Computed properties of CaScNi2Ga2 (P-3m1)

CaScNi2Ga2 was derived from CaScCu2Ga2 (P-3m1) by replacing Cu by Ni.

How was it computed?
We optimised the atoms and lattice with plane-wave r2SCAN in our DFT code, keeping the symmetry. For comparison we relaxed it with the hybrid HSE06 (our DFT code), PBEsol (our DFT code) and the machine-learned potential MACE-MPA-0.

Computing times, on virtual CPUs of a shared AMD EPYC server
Method | k-points | One run
r2SCAN (our DFT code) | 10×10×6 | 42 s on 1 CPU
r2SCAN (VASP) | 10×10×6 | not given
PBEsol (our DFT code) | 10×10×6 | 27 s on 1 CPU
r2SCAN (our DFT code, second run) | 10×10×6 | 31 s on 1 CPU
HSE06 (our DFT code) | 8×8×5 | 39 s on 4 CPUs
HISS (our DFT code) | 8×8×5 | 40 s on 4 CPUs
MACE-MPA-0 | n/a | under 1 s on 1 CPU
One run is the wall time to compute the 6-atom cell from scratch, at fixed geometry with those k-points, plus any analysis of its bands, orbitals and charges, which differs between methods.

The properties listed below are for a state with no moment on Ni. HSE06 tends to make a metal's bands too wide and its moments too large, so a GGA is often nearer to measurement. The density of states is a broadened average over interpolated bands, and can be 20% or more from the value at the Fermi level itself.

Where are the atoms?
The crystal is trigonal (P-3m1). Its primitive cell in fractional coordinates:
a, b, c = 4.203, 4.203, 6.996 Å; α, β, γ = 90°, 90°, 120°
Ca 0 0 0
Sc 0 0 0.5
Ni 0.3333 0.6667 0.3149
Ni 0.6667 0.3333 0.6851
Ga 0.3333 0.6667 0.7058
Ga 0.6667 0.3333 0.2942

What does the calculation predict?
Property | r2SCAN | HSE06 | PBEsol | MACE-MPA-0
Formation energy (eV/atom) | −0.547 | −0.530 | −0.543 | −0.547
Volume per atom (Å³) | 17.84 | 18.08 | 17.41 | 18.33
Bulk modulus (GPa) | n/a | 74 | 78 | 65
Density of states at E_F (states/eV per atom) | 0.69 | 0.57 | 0.74 | n/a
Shear modulus (GPa) | n/a | n/a | 31 | 35
Debye temperature from elasticity (K) | n/a | n/a | 306 | 328
Highest phonon at Γ (cm⁻¹) | 249 | 248 | 250 | 227

It has no band gap in r2SCAN. It has none in HSE06 or HISS either.

What is known of its stability?
At 0 K, r2SCAN finds no imaginary vibration at the zone centre.